Computed properties of IrCo3Ni (R3m)

The starting structure is that of Co (Fm-3m), with 1/5 of the Co replaced by Ni and 1/5 of the Co replaced by Ir in one ordered arrangement.

PBEsol: plane-wave DFT, gave the structure
MACE-MPA-0: machine-learned potential, relaxed for itself
r2SCAN: meta-GGA DFT, relaxed for itself

Computing times, on virtual CPUs of a shared AMD EPYC server
Method | k-points | One run
PBEsol | 18×18×18 | 1.8 min on 4 CPUs
r2SCAN | 18×18×18 | 63 s on 6 CPUs
MACE-MPA-0 | n/a | under 1 s on 1 CPU
PBEsol+DMFT (w2dynamics) | 16×16×16 | not given
One run is the wall time to compute the 5-atom cell from scratch, at fixed geometry with those k-points, plus any analysis of its bands, orbitals and charges, which differs between methods. DMFT's k-points and times are for primitive cells, which can have fewer atoms, and one run covers its bands and all the iterations of its loop.

The density of states is a broadened average over interpolated bands, and can be 20% or more from the value at the Fermi level itself. Bulk IrCo3Ni was computed with parallel spins. At its relaxed geometry under PBEsol, one antiparallel start ends within 15 meV per magnetic atom, so the true order is left open.

The crystal is trigonal (R3m). Its primitive cell in fractional coordinates:
a, b, c = 2.557, 2.557, 10.216 Å; α, β, γ = 97.19°, 97.19°, 60°
Co 0.5965 0.5965 0.7896
Co 0.1989 0.1989 0.5967
Co 0.8015 0.8015 0.4046
Ni 0.4035 0.4035 0.2106
Ir 0.9995 0.9995 0.9985

At 0 K, PBEsol finds no imaginary vibration at the zone centre. In PBEsol it is unstable against its elements.

Property | Method and value
Formation energy (eV/atom) | PBEsol gives 0.085, MACE-MPA-0 gives 0.082, r2SCAN gives 0.047
Spin moment per atom (μB) | PBEsol gives 1.16, r2SCAN gives 1.39
Volume per atom (Å³) | PBEsol gives 11.44, MACE-MPA-0 gives 11.96, r2SCAN gives 11.76
Bulk modulus (GPa) | PBEsol gives 252, MACE-MPA-0 gives 226, r2SCAN gives 237
Density of states at E_F (states/eV per atom) | PBEsol gives 1.32, r2SCAN gives 0.83

It has no band gap in PBEsol, and the states at the Fermi level are mainly Co d and Ni d. Dynamical mean-field theory (PBEsol+DMFT in w2dynamics; U = 7.3 eV and J = 0.88 eV on Co d; U = 8.5 eV and J = 0.93 eV on Ni d) describes the paramagnet at 600 K. Such results depend on U and J. The paramagnet is a Fermi liquid. It has a mass enhancement of 2.1 and unscreened d moments of up to 0.9 μB.